Monoclinic WSe3O12 from first principles

WSe3O12 was derived from TeO3 (P6322) by replacing Te by Se, then replacing 25% of the Se by W in an ordered pattern.

Structure relaxed by r2SCAN in the program VASP. Also run on that structure: the hybrid HSE06 (VASP). Relaxed separately: PBEsol (VASP).

Computing times, on virtual CPUs of a shared Intel Xeon server
Method | k-points | One run
r2SCAN (VASP) | 7×7×7 | not given
r2SCAN (GPAW) | 7×7×7 | 24 min on 8 CPUs
PBEsol (VASP) | 7×7×7 | not given
HSE06 (VASP) | 4×4×4 | not given
RPA@r2SCAN (VASP) | n/a | not given
One run is the wall time to compute the 16-atom cell from scratch, at fixed geometry with those k-points, plus any analysis of its bands, orbitals and charges, which differs between methods. The RPA's time for a cell covers about twenty starts of its program, on the primitive cell and several k-meshes, which count as one run.

Spin-orbit coupling is left out of the properties listed below, though the crystal holds W.

The crystal is monoclinic (C2). Its primitive cell in fractional coordinates:
a, b, c = 4.592, 6.251, 6.263 Å; α, β, γ = 94.35°, 68.32°, 111.37°
O 0.9838 0.8298 0.1888
O 0.0053 0.3342 0.6635
O 0.6572 0.5612 0.9202
O 0.6654 0.0865 0.4158
O 0.6543 0.0094 0.9994
O 0.6678 0.5005 0.498
O 0.9862 0.4133 0.0689
O 0.9984 0.9188 0.586
O 0.3582 0.6811 0.3367
O 0.3345 0.164 0.8312
O 0.3558 0.7506 0.7406
O 0.3347 0.252 0.2495
W 0.3267 0.7017 0.0483
Se 0.338 0.213 0.537
Se 0.6685 0.285 0.9511
Se 0.6654 0.7989 0.465

Property | r2SCAN | HSE06 | PBEsol
Band gap (eV) | 0.41 | 1.46 | 0.00
Formation energy (eV/atom) | −0.665 | n/a | −0.706
Volume per atom (Å³) | 9.70 | n/a | 9.80
Harmonic-mean electron mass (m_e) | 0.258 | n/a | n/a

In r2SCAN the valence edge is mainly O p; the conduction edge is mainly O p and Se s. The machine-learned potential MACE-MPA-0 disagrees on the volume per atom, giving 10.66 Å³.

At 0 K, the machine-learned potential MACE-MPA-0 finds it unstable, with imaginary vibration at the zone centre (down to 131i cm⁻¹). Its r2SCAN energy of mixing from SeO3 and WO3 in the P6322 structure is −12 meV/atom. The RPA's numerical error is about 5 meV per atom in a crystal with a clear gap and 15 in one without, or at times three times that, so it doesn't resolve smaller differences. Between two structures, the frozen 4f shell of W can add up to 5 meV per atom for each 1% by which their volumes differ. In RPA@r2SCAN (VASP), at the r2SCAN geometry, this crystal's formation energy from the elements is −0.629 eV/atom, and its energy of mixing from SeO3 and WO3 in the P6322 structure is −20.3 meV/atom.